Relaxed structures: Cs2O

Shear strain was applied to Cs2O between [0001] and [1-100]. The strain is the decrease of the right angle between them, in hundredths of a radian. Only the atoms relaxed in the strained cells.

Cs2O (R-3m), +1.5% shear strain between [0001] and [1-100], relaxed in PBE (Quantum ESPRESSO):
{"group": "C2/m", "cell": {"a": 7.349, "b": 4.243, "c": 7.878, "beta": 107.26}, "sites": [["Cs", "4i", 0.2308, 0.5, 0.2015], ["O", "2a", 0, 0, 0]]}

Cs2O (R-3m), +3% shear strain between [0001] and [1-100], relaxed in PBE (Quantum ESPRESSO):
{"group": "C2/m", "cell": {"a": 7.35, "b": 4.243, "c": 7.843, "beta": 106.47}, "sites": [["Cs", "4i", 0.2277, 0.5, 0.2015], ["O", "2a", 0, 0, 0]]}

Cs2O (R-3m), +4.5% shear strain between [0001] and [1-100], relaxed in PBE (Quantum ESPRESSO):
{"group": "C2/m", "cell": {"a": 7.351, "b": 4.243, "c": 7.809, "beta": 105.69}, "sites": [["Cs", "4i", 0.2247, 0.5, 0.2016], ["O", "2a", 0, 0, 0]]}
